Computed properties of SrMgNI (P-6m2)

SrMgNI was built from SrCaNI (P-6m2) by replacing Ca by Mg.

r2SCAN: meta-GGA DFT (VASP), gave the structure
PBEsol: plane-wave DFT (VASP), relaxed for itself
PET-OMat-S: machine-learned potential, relaxed for itself
GLLB-SC: DFT with a model potential (GPAW), at the r2SCAN geometry

Computing times, on virtual CPUs of a shared Intel Xeon server
Method | k-points | One run
r2SCAN (VASP) | 8×8×2 | not given
PBEsol (VASP) | 8×8×2 | not given
GLLB-SC (GPAW) | 8×8×2 | 2.3 min on 2 CPUs
TASK (GPAW) | 8×8×2 | 25 min on 2 CPUs
HSE06 (Quantum ESPRESSO) | 4×4×1 | not given
HSEsol (VASP) | 4×4×1 | not given
PET-OMat-S | n/a | under 1 s on 1 CPU
One run is the wall time to compute the 8-atom cell from scratch, at fixed geometry with those k-points, plus any analysis of its bands, orbitals and charges, which differs between methods.

Spin-orbit coupling is left out of the properties listed below, though the crystal holds I. The formation energy's elemental references include the I2 molecule.

data_SrMgNI
_symmetry_space_group_name_H-M 'P-6m2'
_symmetry_Int_Tables_number 187
_cell_length_a 3.758
_cell_length_b 3.758
_cell_length_c 14.37
_cell_angle_alpha 90
_cell_angle_beta 90
_cell_angle_gamma 120
loop_
_atom_site_label
_atom_site_fract_x
_atom_site_fract_y
_atom_site_fract_z
N1 0.3333 0.6667 0.223
Mg1 0 0 0.1564
Sr1 0.6667 0.3333 0.3165
I1 0.6667 0.3333 0
I2 0 0 0.5

Sr has 3 I at 3.41 and 3 N at 2.55 Å; Mg has 3 I at 3.12 and 3 N at 2.37 Å.

Property | r2SCAN | PBEsol | PET-OMat-S | GLLB-SC
Band gap (eV) | 2.17 | 1.54 | n/a | 3.06
Formation energy (eV/atom) | −1.051 | −0.985 | −0.890 | n/a
Volume per atom (Å³) | 21.97 | 21.39 | 22.33 | n/a
Mean static permittivity | n/a | 15.5 | n/a | n/a
Bulk modulus (GPa) | n/a | 57 | 49 | n/a
Harmonic-mean electron mass (m_e) | 0.227 | 0.197 | n/a | 0.256

In r2SCAN the gap is direct; the valence edge is mainly I p; the conduction edge is mainly N s, Mg s and Sr s.

At 0 K, r2SCAN finds no imaginary vibration at the zone centre.